Relaxed structures: WO3

Hydrostatic pressure was applied to WO3. The atoms and the lattice relaxed at each pressure.

WO3 (P4/ncc), relaxed in vdW-DF-C09 (SIESTA):
{"group": "P4/ncc", "origin": 2, "cell": {"a": 5.194, "c": 7.863}, "sites": [["O", "4c", 0.25, 0.25, 0.4913], ["O", "8f", 0.0608, 0.5608, 0.25], ["W", "4c", 0.25, 0.25, 0.2169]]}

WO3 (P4/ncc), at 2 GPa, relaxed in PBEsol (VASP):
{"group": "P4/ncc", "origin": 2, "cell": {"a": 5.21, "c": 7.788}, "sites": [["O", "4c", 0.25, 0.25, 0.4919], ["O", "8f", 0.0536, 0.5536, 0.25], ["W", "4c", 0.25, 0.25, 0.2195]]}

WO3 (P4/ncc), at 2 GPa, relaxed in vdW-DF-C09 (SIESTA):
{"group": "P4/ncc", "origin": 2, "cell": {"a": 5.155, "c": 7.818}, "sites": [["O", "4c", 0.25, 0.25, 0.49], ["O", "8f", 0.0666, 0.5666, 0.25], ["W", "4c", 0.25, 0.25, 0.217]]}

WO3 (P4/ncc), at 4 GPa, relaxed in PBEsol (VASP):
{"group": "P4/ncc", "origin": 2, "cell": {"a": 5.167, "c": 7.755}, "sites": [["O", "4c", 0.25, 0.25, 0.4907], ["O", "8f", 0.0611, 0.5611, 0.25], ["W", "4c", 0.25, 0.25, 0.2192]]}

WO3 (P4/ncc), at 4 GPa, relaxed in vdW-DF-C09 (SIESTA):
{"group": "P4/ncc", "origin": 2, "cell": {"a": 5.129, "c": 7.78}, "sites": [["O", "4c", 0.25, 0.25, 0.489], ["O", "8f", 0.0701, 0.5701, 0.25], ["W", "4c", 0.25, 0.25, 0.217]]}

WO3 (P4/ncc), at 8 GPa, relaxed in PBEsol (VASP):
{"group": "P4/ncc", "origin": 2, "cell": {"a": 5.104, "c": 7.697}, "sites": [["O", "4c", 0.25, 0.25, 0.4887], ["O", "8f", 0.07, 0.57, 0.25], ["W", "4c", 0.25, 0.25, 0.2188]]}

WO3 (P4/ncc), at 8 GPa, relaxed in vdW-DF-C09 (SIESTA):
{"group": "P4/ncc", "origin": 2, "cell": {"a": 5.078, "c": 7.723}, "sites": [["O", "4c", 0.25, 0.25, 0.4871], ["O", "8f", 0.0758, 0.5758, 0.25], ["W", "4c", 0.25, 0.25, 0.2165]]}
